Crystal record: Ti2NbSn (P42/mmc)

This crystal was modelled from Ti2VSn (P42/mmc) by replacing V by Nb.

Our DFT code relaxed the cell in r2SCAN, with our DFT code's soft PAW datasets, plane waves to 500 eV, Gaussian smearing of 0.1 eV. That geometry also served for the hybrid HSE06 (our DFT code). A copy was also relaxed with PBEsol (our DFT code).

Computing times, on virtual CPUs of a shared AMD EPYC server
Method | k-points | One run
r2SCAN (our DFT code) | 7×5×5 | 2.7 min on 2 CPUs
r2SCAN (VASP) | 7×5×5 | not given
PBEsol (our DFT code) | 7×5×5 | 1.8 min on 1 CPU
r2SCAN+rVV10 (our DFT code) | 7×5×5 | 59 s on 2 CPUs
TM (VASP) | 7×5×5 | not given
HSE06 (our DFT code) | 7×5×5 | 3.5 min on 16 CPUs
One run is the wall time to compute the 16-atom cell from scratch, at fixed geometry with those k-points, plus any analysis of its bands, orbitals and charges, which differs between methods.

r2SCAN tends to overstate a metal's moments. HSE06 tends to make a metal's bands too wide and its moments too large, so a GGA is often nearer to measurement. The density of states is a broadened average over interpolated bands, and can be 20% or more from the value at the Fermi level itself. The spins were started parallel, and another order may lie lower.

The crystal is tetragonal (P42/mmc). Its 16-atom cell in extended XYZ format, in Å:
16
Lattice="0 0 -5.1995 -5.3074 -5.3074 0 -5.3074 5.3074 0" pbc="T T T"
Ti -9.294 0 0
Ti -6.628 0 0
Ti -5.307 -3.987 -2.6
Ti -5.307 -1.32 -2.6
Ti -3.987 0 0
Ti -1.32 0 0
Ti -5.307 1.32 -2.6
Ti -5.307 3.987 -2.6
Nb -2.654 -2.654 -3.9
Nb -2.654 -2.654 -1.3
Nb -2.654 2.654 -3.9
Nb -2.654 2.654 -1.3
Sn -5.307 -2.654 0
Sn -7.961 0 -2.6
Sn -5.307 2.654 0
Sn -2.654 0 -2.6

At 0 K, PBEsol finds it unstable against strain.

Method | Formation energy (eV/atom) | Spin moment per atom (μB) | Volume per atom (Å³) | Density of states within 0.4 eV of E_F (states/eV per atom)
r2SCAN | −0.289 | 0.44 | 18.31 | 1.10
HSE06 | n/a | 0.67 | n/a | 0.64
PBEsol | −0.296 | 0.08 | 17.65 | 1.40

It has no band gap in r2SCAN, and the states at the Fermi level are mainly Ti d and Nb d. It has none in HSE06 either.